Relaxed structures: Hf6CN5

A uniaxial stress strained Hf6CN5 along [100]. Positive strain is tensile. Indices refer to the conventional cell of the ordered crystal (C2/m). On the cubic axes of the simpler crystal in which C and N aren't told apart, [100] is of the type <611>. The atoms and the rest of the lattice relaxed, so that the only stress is the imposed one.

Hf6CN5 (C2/m), relaxed in PBE (VASP):
{"group": "C2/m", "cell": {"a": 14.054, "b": 3.22, "c": 6.437, "beta": 103.26}, "sites": [["C", "2d", 0, 0.5, 0.5], ["Hf", "4i", 0.0004, 0, 0.7463], ["Hf", "4i", 0.1639, 0.5, 0.5816], ["Hf", "4i", 0.1645, 0.5, 0.0823], ["N", "2b", 0, 0.5, 0], ["N", "4i", 0.1678, 0, 0.332], ["N", "4i", 0.1694, 0, 0.8361]]}

Hf6CN5 (C2/m), -1.6% uniaxial strain along [100], relaxed in r2SCAN (VASP):
{"group": "C2/m", "cell": {"a": 13.769, "b": 3.213, "c": 6.414, "beta": 102.74}, "sites": [["C", "2d", 0, 0.5, 0.5], ["Hf", "4i", 0.0004, 0, 0.7453], ["Hf", "4i", 0.1641, 0.5, 0.5815], ["Hf", "4i", 0.1644, 0.5, 0.0824], ["N", "2b", 0, 0.5, 0], ["N", "4i", 0.168, 0, 0.3314], ["N", "4i", 0.1694, 0, 0.8367]]}

Hf6CN5 (C2/m), -1.6% uniaxial strain along [100], relaxed in PBE (VASP):
{"group": "C2/m", "cell": {"a": 13.829, "b": 3.229, "c": 6.445, "beta": 102.71}, "sites": [["C", "2d", 0, 0.5, 0.5], ["Hf", "4i", 0.0004, 0, 0.7458], ["Hf", "4i", 0.1646, 0.5, 0.5818], ["Hf", "4i", 0.1648, 0.5, 0.0826], ["N", "2b", 0, 0.5, 0], ["N", "4i", 0.1676, 0, 0.3316], ["N", "4i", 0.169, 0, 0.836]]}

Hf6CN5 (C2/m), -0.8% uniaxial strain along [100], relaxed in r2SCAN (VASP):
{"group": "C2/m", "cell": {"a": 13.881, "b": 3.209, "c": 6.409, "beta": 103.01}, "sites": [["C", "2d", 0, 0.5, 0.5], ["Hf", "4i", 0.0004, 0, 0.7456], ["Hf", "4i", 0.1637, 0.5, 0.5814], ["Hf", "4i", 0.1642, 0.5, 0.0823], ["N", "2b", 0, 0.5, 0], ["N", "4i", 0.1682, 0, 0.3317], ["N", "4i", 0.1697, 0, 0.8367]]}

Hf6CN5 (C2/m), -0.8% uniaxial strain along [100], relaxed in PBE (VASP):
{"group": "C2/m", "cell": {"a": 13.942, "b": 3.224, "c": 6.441, "beta": 103.0}, "sites": [["C", "2d", 0, 0.5, 0.5], ["Hf", "4i", 0.0004, 0, 0.7461], ["Hf", "4i", 0.1642, 0.5, 0.5817], ["Hf", "4i", 0.1646, 0.5, 0.0824], ["N", "2b", 0, 0.5, 0], ["N", "4i", 0.1677, 0, 0.3318], ["N", "4i", 0.1692, 0, 0.8361]]}

Hf6CN5 (C2/m), +0.8% uniaxial strain along [100], relaxed in r2SCAN (VASP):
{"group": "C2/m", "cell": {"a": 14.105, "b": 3.2, "c": 6.401, "beta": 103.48}, "sites": [["C", "2d", 0, 0.5, 0.5], ["Hf", "4i", 0.0005, 0, 0.7462], ["Hf", "4i", 0.1629, 0.5, 0.5811], ["Hf", "4i", 0.1638, 0.5, 0.0819], ["N", "2b", 0, 0.5, 0], ["N", "4i", 0.1685, 0, 0.3322], ["N", "4i", 0.1702, 0, 0.8367]]}

Hf6CN5 (C2/m), +0.8% uniaxial strain along [100], relaxed in PBE (VASP):
{"group": "C2/m", "cell": {"a": 14.167, "b": 3.216, "c": 6.433, "beta": 103.51}, "sites": [["C", "2d", 0, 0.5, 0.5], ["Hf", "4i", 0.0005, 0, 0.7466], ["Hf", "4i", 0.1635, 0.5, 0.5814], ["Hf", "4i", 0.1644, 0.5, 0.0823], ["N", "2b", 0, 0.5, 0], ["N", "4i", 0.1679, 0, 0.3322], ["N", "4i", 0.1695, 0, 0.8361]]}

Hf6CN5 (C2/m), +1.6% uniaxial strain along [100], relaxed in r2SCAN (VASP):
{"group": "C2/m", "cell": {"a": 14.217, "b": 3.195, "c": 6.398, "beta": 103.7}, "sites": [["C", "2d", 0, 0.5, 0.5], ["Hf", "4i", 0.0004, 0, 0.7465], ["Hf", "4i", 0.1625, 0.5, 0.581], ["Hf", "4i", 0.1636, 0.5, 0.0818], ["N", "2b", 0, 0.5, 0], ["N", "4i", 0.1686, 0, 0.3324], ["N", "4i", 0.1704, 0, 0.8367]]}

Hf6CN5 (C2/m), +1.6% uniaxial strain along [100], relaxed in PBE (VASP):
{"group": "C2/m", "cell": {"a": 14.279, "b": 3.211, "c": 6.431, "beta": 103.75}, "sites": [["C", "2d", 0, 0.5, 0.5], ["Hf", "4i", 0.0005, 0, 0.7469], ["Hf", "4i", 0.1631, 0.5, 0.5812], ["Hf", "4i", 0.1643, 0.5, 0.0822], ["N", "2b", 0, 0.5, 0], ["N", "4i", 0.168, 0, 0.3324], ["N", "4i", 0.1697, 0, 0.8361]]}

Hf6CN5 (C2/m), +1.6% uniaxial strain along [100], other dimensions held, relaxed in r2SCAN (VASP):
{"group": "C2/m", "cell": {"a": 14.217, "b": 3.204, "c": 6.411, "beta": 103.46}, "sites": [["C", "2d", 0, 0.5, 0.5], ["Hf", "4i", 0.0004, 0, 0.7463], ["Hf", "4i", 0.1625, 0.5, 0.5809], ["Hf", "4i", 0.1636, 0.5, 0.0819], ["N", "2b", 0, 0.5, 0], ["N", "4i", 0.1686, 0, 0.3323], ["N", "4i", 0.1704, 0, 0.8368]]}

Hf6CN5 (C2/m), +1.6% uniaxial strain along [100], other dimensions held, relaxed in PBE (VASP):
{"group": "C2/m", "cell": {"a": 14.279, "b": 3.22, "c": 6.442, "beta": 103.47}, "sites": [["C", "2d", 0, 0.5, 0.5], ["Hf", "4i", 0.0005, 0, 0.7467], ["Hf", "4i", 0.1631, 0.5, 0.5812], ["Hf", "4i", 0.1642, 0.5, 0.0822], ["N", "2b", 0, 0.5, 0], ["N", "4i", 0.168, 0, 0.3323], ["N", "4i", 0.1697, 0, 0.8361]]}
